K3Cd2Cl7 (I4/mmm)

K3Cd2Cl7 was modelled from K3Mn2Cl7 (I4/mmm) by replacing Mn by Cd.

How was it computed?
We optimised the atoms and lattice with plane-wave PBE in Quantum ESPRESSO, keeping the symmetry. We then ran the hybrid HSE06 (VASP) on the result. For comparison we relaxed it with the machine-learned potential PET-OMat-S.

Computing times, on virtual CPUs of a shared server
Method | k-points | One run
PBE (Quantum ESPRESSO) | 6×6×6 | 3.7 min on 8 CPUs
r2SCAN (VASP) | 6×6×6 | not given
HSE06 (VASP) | 3×3×3 | not given
PET-OMat-S | n/a | 1 s on 1 CPU
One run is the wall time to compute the 12-atom cell from scratch, at fixed geometry with those k-points, plus any analysis of its bands, orbitals and charges, which differs between methods.

A machine-learned potential finds that this structure, once disturbed, distorts and gains at least 20 meV per atom. The HSE06 k-mesh misses a band edge, which was reached by a step of 0.17 eV along the PBE bands.

What does the calculation predict?
Property | Method and value
Band gap (eV) | PBE gives 2.46, HSE06 gives 3.83
Formation energy (eV/atom) | PBE gives −1.547, PET-OMat-S gives −1.675
Volume per atom (Å³) | PBE gives 30.12, PET-OMat-S gives 30.22
Bulk modulus (GPa) | PET-OMat-S gives 23

In PBE the gap is indirect; the valence edge is mainly Cl p; the conduction edge is mainly Cd s. Local-orbital LDA in the program CP2K disagrees on the volume per atom, giving 27.24 Å³.

What is known of its stability?
At 0 K, PET-OMat-S finds it unstable, with imaginary vibration at the zone centre (down to 31i cm⁻¹).

Where are the atoms?
The crystal is tetragonal (I4/mmm). Its primitive cell in extended XYZ format, in Å:
12
Lattice="0 -5.2793 0 -5.2793 0 0 2.6396 -2.6396 -12.9705" pbc="T T T"
Cl 0 -2.64 -2.527
Cl -2.64 -5.279 -2.527
Cl -2.64 -5.279 -10.443
Cl 0 -2.64 -10.443
Cl 0 -5.279 -7.749
Cl -2.64 -2.64 0
Cl -2.64 -2.64 -5.222
K 0 0 0
K -2.64 -2.64 -8.318
K 0 -5.279 -4.653
Cd -2.64 -2.64 -2.661
Cd 0 -5.279 -10.31